Relaxed structures: RbFeSe2

One point defect at a time was put into RbFeSe2: Fe vacancy; Se vacancy; Rb vacancy. The perfect cell has 32 atoms. Its lattice was held, and the atoms relaxed.

RbFeSe2 (C2/c), spin-polarized, relaxed in r2SCAN:
{"group": "C2/c", "cell": {"a": 7.517, "b": 12.214, "c": 5.712, "beta": 112.46}, "sites": [["Fe", "4e", 0, 0.4978, 0.75], ["Rb", "4e", 0, 0.1409, 0.25], ["Se", "8f", 0.1927, 0.3914, 0.1004]]}

A neutral Fe vacancy in RbFeSe2 (C2/c), 32-atom cell, spin-polarized, relaxed in r2SCAN:
31
Lattice="-7.5163 0 0.0773 3.2603 0 10.5247 2.128 12.2135 -5.301" pbc="T T T"
Rb 1.398 10.522 -4.042
Fe -2.385 12.163 -4.002
Se -0.203 7.384 -3.14
Se -1.457 11.044 -2.145
Fe 0.532 6.057 -1.325
Rb -3.226 7.943 -1.287
Se -1.221 4.713 -0.465
Se 2.521 11.044 -0.505
Se -3.083 1.184 0.038
Se 1.267 7.384 0.489
Rb -4.324 4.39 1.325
Fe -0.506 6.069 1.344
Rb -0.334 10.522 1.391
Fe 3.449 12.163 1.351
Se -2.257 7.462 2.125
Se -6.171 1.396 2.182
Se 4.138 10.761 2.965
Se 0.195 4.814 3.214
Rb 2.162 7.893 3.937
Fe -5.354 0.155 4.014
Rb -1.596 1.8 3.976
Fe -1.596 6.162 3.976
Se -3.387 4.814 4.737
Se 0.187 10.761 4.91
Se -4.538 1.396 5.846
Se -0.935 7.462 5.826
Rb 1.132 4.39 6.627
Fe -2.686 6.069 6.608
Se -0.109 1.184 7.913
Se -1.971 4.713 8.417
Rb -3.724 1.596 9.277

A neutral Fe vacancy in RbFeSe2 (C2/c), 32-atom cell, spin-polarized, relaxed in PBEsol:
31
Lattice="-7.3781 0 -0.0179 3.3296 0 10.1274 2.0242 11.8687 -5.0548" pbc="T T T"
Rb 1.326 10.211 -3.859
Fe -2.386 11.838 -3.818
Se -0.244 7.217 -2.999
Se -1.459 10.682 -2.073
Fe 0.506 5.885 -1.264
Rb -3.183 7.686 -1.273
Se 2.471 10.682 -0.454
Se -1.216 4.564 -0.448
Se -2.986 1.142 -0.012
Se 1.256 7.217 0.471
Rb -4.216 4.29 1.214
Fe -0.485 5.924 1.281
Rb -0.314 10.211 1.331
Fe 3.398 11.838 1.29
Se -6.025 1.392 2.042
Se -2.202 7.29 2.027
Se 4.1 10.439 2.864
Se 0.24 4.653 3.064
Fe -5.207 0.126 3.782
Rb -1.518 1.74 3.791
Fe -1.518 5.972 3.791
Rb 2.171 7.653 3.8
Se -3.276 4.653 4.519
Se 0.242 10.439 4.736
Se -4.389 1.392 5.522
Se -0.834 7.29 5.555
Fe -2.551 5.924 6.302
Rb 1.18 4.29 6.369
Se -0.05 1.142 7.594
Se -1.821 4.564 8.03
Rb -3.542 1.546 8.846

A neutral Se vacancy in RbFeSe2 (C2/c), 32-atom cell, spin-polarized, relaxed in r2SCAN:
31
Lattice="-7.5163 0 0.0773 3.2603 0 10.5247 2.128 12.2135 -5.301" pbc="T T T"
Rb 1.665 10.501 -4.012
Se -0.186 7.493 -3.127
Fe 0.52 6.14 -1.312
Rb -3.272 7.741 -1.275
Se 2.536 10.83 -0.595
Se -1.235 4.775 -0.51
Se 1.247 7.407 0.541
Se -2.427 1.238 0.629
Fe -4.479 0.262 1.1
Fe -0.535 6.07 1.338
Fe 3.305 12.085 1.294
Rb -4.277 4.356 1.35
Rb -0.446 10.466 1.403
Se -6.182 1.452 2.104
Se -2.297 7.438 2.123
Se 3.998 10.783 3.133
Se 0.155 4.796 3.196
Fe -5.685 0.317 4.048
Rb -1.603 1.822 4.035
Fe -1.614 6.152 3.981
Rb 2.165 7.804 3.954
Fe 2.261 12.15 3.974
Se -3.402 4.823 4.787
Se 0.453 10.809 4.769
Se -0.903 7.436 5.829
Se -4.531 1.213 5.857
Rb 1.128 4.324 6.594
Fe -2.692 6.12 6.631
Se -0.553 1.264 7.434
Se -1.987 4.785 8.447
Rb -3.725 1.714 9.211

A neutral Se vacancy in RbFeSe2 (C2/c), 32-atom cell, spin-polarized, relaxed in PBEsol:
31
Lattice="-7.3781 0 -0.0179 3.3296 0 10.1274 2.0242 11.8687 -5.0548" pbc="T T T"
Rb 1.511 10.21 -3.771
Se -0.228 7.282 -3.016
Fe 0.509 5.943 -1.272
Rb -3.187 7.533 -1.301
Se -1.212 4.606 -0.499
Se 2.496 10.5 -0.511
Se 1.248 7.243 0.487
Se -2.422 1.24 0.592
Fe -4.37 0.207 1.1
Rb -4.18 4.26 1.226
Fe -0.497 5.929 1.254
Rb -0.44 10.188 1.312
Fe 3.244 11.773 1.309
Se -6.058 1.422 1.967
Se -2.232 7.264 2.002
Se 0.221 4.641 3.026
Se 3.968 10.46 3.062
Fe -5.477 0.238 3.793
Fe -1.524 5.962 3.773
Rb 2.182 7.562 3.796
Rb -1.501 1.762 3.88
Fe 2.248 11.788 3.857
Se -3.269 4.646 4.537
Se 0.475 10.483 4.649
Se -4.416 1.242 5.522
Se -0.807 7.269 5.534
Rb 1.187 4.233 6.321
Fe -2.546 5.953 6.3
Se -0.49 1.25 7.16
Se -1.818 4.615 8.039
Rb -3.554 1.647 8.792

A neutral Rb vacancy in RbFeSe2 (C2/c), 32-atom cell, spin-polarized, relaxed in r2SCAN:
31
Lattice="-7.5163 0 0.0773 3.2603 0 10.5247 2.128 12.2135 -5.301" pbc="T T T"
Rb 1.684 10.378 -3.874
Se -0.197 7.368 -3.147
Se -1.468 10.959 -2.129
Fe 0.532 6.08 -1.325
Se -1.192 4.718 -0.474
Se 2.532 10.959 -0.522
Se -2.51 1.348 0.549
Se 1.261 7.368 0.497
Rb -0.62 10.378 1.223
Rb -4.263 4.464 1.265
Fe -0.511 6.061 1.33
Fe -4.297 0.036 1.356
Se -2.3 7.356 2.14
Se -6.07 1.37 2.172
Se 3.941 10.936 3.131
Se 0.218 4.795 3.198
Rb 2.162 7.862 3.937
Fe -5.354 0.068 4.014
Rb -1.596 1.758 3.976
Fe -1.596 6.087 3.976
Se 0.383 10.936 4.743
Se -3.41 4.795 4.754
Se -0.892 7.356 5.811
Se -4.639 1.37 5.857
Fe 1.106 0.036 6.595
Fe -2.681 6.061 6.621
Rb 1.071 4.464 6.687
Se -0.682 1.348 7.402
Se -2 4.718 8.425
Fe 0.034 0.048 9.238
Rb -3.724 1.701 9.277

A neutral Rb vacancy in RbFeSe2 (C2/c), 32-atom cell, spin-polarized, relaxed in PBEsol:
31
Lattice="-7.3781 0 -0.0179 3.3296 0 10.1274 2.0242 11.8687 -5.0548" pbc="T T T"
Rb 1.579 10.113 -3.703
Se -0.258 7.19 -2.984
Se -1.479 10.592 -2.08
Fe 0.506 5.879 -1.264
Se -1.183 4.562 -0.438
Se 2.491 10.592 -0.447
Se -2.451 1.332 0.486
Se 1.27 7.19 0.457
Fe -4.208 0.042 1.247
Rb -4.176 4.353 1.162
Rb -0.567 10.113 1.176
Fe -0.464 5.912 1.277
Se -5.942 1.354 2.028
Se -2.218 7.191 2.024
Se 3.92 10.596 3.04
Se 0.27 4.639 3.063
Fe -5.207 0.039 3.782
Rb -1.518 1.699 3.791
Fe -1.518 5.91 3.791
Rb 2.171 7.632 3.8
Se -3.307 4.639 4.519
Se 0.421 10.596 4.56
Se -4.472 1.354 5.536
Se -0.818 7.191 5.558
Fe 1.172 0.042 6.335
Fe -2.573 5.912 6.306
Rb 1.14 4.353 6.42
Se -0.585 1.332 7.097
Se -1.853 4.562 8.02
Rb -3.542 1.637 8.846
Fe 0.147 0.029 8.855
